Crystal record: LiTaF6 (P42/mcm)

LiTaF6 was derived from AgTaF6 (P42/mcm) by replacing Ag by Li.

Method
Structure relaxed by PBEsol in a DFT program. Relaxed separately: the hybrid HSE06 and the hybrid r2SCAN0+SOC.

Computing times, on virtual CPUs of a shared AMD EPYC server
Method | k-points | One run
PBEsol | 6×6×3 | 27 s on 1 CPU
r2SCAN | 6×6×3 | 20 s on 1 CPU
HSE06 | 3×3×2 | 35 s on 1 CPU
r2SCAN0+SOC | 3×3×2 | 96 s on 4 CPUs
One run is the wall time to compute the 16-atom cell from scratch, at fixed geometry with those k-points, plus any analysis of its bands, orbitals and charges, which differs between methods. Semilocal runs correct the energies, forces and stresses of HSE06 and r2SCAN0+SOC for a coarse k-mesh, and a single run's time leaves them out.

A machine-learned potential finds that this structure, once disturbed, distorts and gains at least 38 meV per atom. r2SCAN0 is a global hybrid on r2SCAN. r2SCAN0 typically makes a semiconductor's gap 0.7 eV too wide. The HSE06 k-mesh is coarse, which can put its gap about 0.05 eV off.

Structure
data_LiTaF6
_symmetry_space_group_name_H-M 'P42/mcm'
_symmetry_Int_Tables_number 132
_cell_length_a 4.702
_cell_length_b 4.702
_cell_length_c 8.87
_cell_angle_alpha 90
_cell_angle_beta 90
_cell_angle_gamma 90
loop_
_atom_site_label
_atom_site_fract_x
_atom_site_fract_y
_atom_site_fract_z
F1 0.2149 0.2149 0
F2 0.291 0.291 0.3509
Li1 0 0 0.25
Ta1 0.5 0.5 0

Li has 8 F at 2.13 to 2.64 Å; Ta has 6 F at 1.90 to 1.92 Å.

Properties
Property | PBEsol | HSE06 | r2SCAN0+SOC
Band gap (eV) | 5.91 | 8.12 | 9.26
Formation energy (eV/atom) | −3.177 | −3.304 | n/a
Volume per atom (Å³) | 12.26 | 12.53 | 11.83
Bulk modulus (GPa) | 32 | 30 | n/a
Harmonic-mean electron mass (m_e) | 3.361 | 3.502 | n/a
Harmonic-mean hole mass (m_e) | 3.66 | 3.73 | n/a

In PBEsol the gap is direct; the valence edge is mainly F p; the conduction edge is mainly Ta d and F p.

Experiment
A sample of this composition has been made, with a cell that fits R-3 (quoted by Mazej et al., 2007).

Stability
At 0 K, PBEsol finds it unstable, with imaginary vibration at the zone centre (down to 143i cm⁻¹).